Relaxed structures: InAl2Sb3

Films of InAl2Sb3 with (010) faces were cut to different thicknesses. Each has the bulk's composition, and bare surfaces. Indices refer to the conventional cell of the ordered crystal (Imm2). On the cubic axes of the simpler crystal in which Al and In aren't told apart, (010) is of the type {110}. The in-plane lattice was held at the bulk's, and all atoms relaxed.

The (010) surface of InAl2Sb3 (Imm2), 6.7 Å film, relaxed in r2SCAN (VASP):
6
Lattice="4.4623 0 0 0 6.296 0 0 0 17.6822" pbc="T T F"
Sb 2.231 1.527 6.272
Al 0 0.264 7.033
In 2.231 2.832 8.841
Sb 0 4.604 8.841
Al 0 0.264 10.649
Sb 2.231 1.527 11.41

The (010) surface of InAl2Sb3 (Imm2), 6.7 Å film, relaxed in PBE (VASP):
6
Lattice="4.5049 0 0 0 6.3501 0 0 0 17.6822" pbc="T T F"
Sb 2.252 1.54 6.243
Al 0 0.275 7.033
In 2.252 2.843 8.841
Sb 0 4.639 8.841
Al 0 0.275 10.649
Sb 2.252 1.54 11.44

The (010) surface of InAl2Sb3 (Imm2), 13.5 Å film, relaxed in r2SCAN (VASP):
12
Lattice="4.4623 0 0 0 6.296 0 0 0 24.4222" pbc="T T F"
Sb 2.231 1.591 6.272
Al 0 0.386 7.123
In 2.231 3.004 8.755
Sb 0 4.729 8.909
Sb 2.231 1.413 11.136
Al 0 6.191 11.164
Al 2.231 3.043 13.258
Sb 0 4.561 13.286
Sb 2.231 1.581 15.513
In 0 6.152 15.667
Al 2.231 3.534 17.299
Sb 0 4.739 18.15

The (010) surface of InAl2Sb3 (Imm2), 13.5 Å film, relaxed in PBE (VASP):
12
Lattice="4.5049 0 0 0 6.3501 0 0 0 24.4222" pbc="T T F"
Sb 2.252 1.602 6.207
Al 0 0.397 7.087
In 2.252 3.028 8.717
Sb 0 4.772 8.885
Sb 2.252 1.421 11.124
Al 0 6.242 11.16
Al 2.252 3.067 13.262
Sb 0 4.596 13.298
Sb 2.252 1.597 15.537
In 0 6.203 15.705
Al 2.252 3.572 17.335
Sb 0 4.778 18.215

The (010) surface of InAl2Sb3 (Imm2), 20.2 Å film, relaxed in r2SCAN (VASP):
18
Lattice="4.4623 0 0 0 6.296 0 0 0 31.1621" pbc="T T F"
Sb 2.231 1.635 6.312
Al 0 0.424 7.148
In 2.231 3.037 8.804
Sb 0 4.763 8.925
Sb 2.231 1.448 11.189
Al 0 6.227 11.173
Al 2.231 3.075 13.321
Sb 0 4.58 13.275
Sb 2.231 1.64 15.581
In 0 6.223 15.581
Al 2.231 3.075 17.842
Sb 0 4.58 17.887
Sb 2.231 1.448 19.973
Al 0 6.227 19.989
Sb 0 4.763 22.237
In 2.231 3.037 22.358
Al 0 0.424 24.015
Sb 2.231 1.635 24.85

The (010) surface of InAl2Sb3 (Imm2), 20.2 Å film, relaxed in PBE (VASP):
18
Lattice="4.5049 0 0 0 6.3501 0 0 0 31.1621" pbc="T T F"
Sb 2.252 1.65 6.219
Al 0 0.436 7.08
In 2.252 3.06 8.739
Sb 0 4.807 8.869
Sb 2.252 1.456 11.15
Al 0 6.279 11.136
Al 2.252 3.099 13.298
Sb 0 4.614 13.252
Sb 2.252 1.657 15.581
In 0 6.277 15.581
Al 2.252 3.099 17.864
Sb 0 4.614 17.91
Sb 2.252 1.456 20.013
Al 0 6.279 20.026
Sb 0 4.807 22.293
In 2.252 3.06 22.423
Al 0 0.436 24.082
Sb 2.252 1.65 24.944
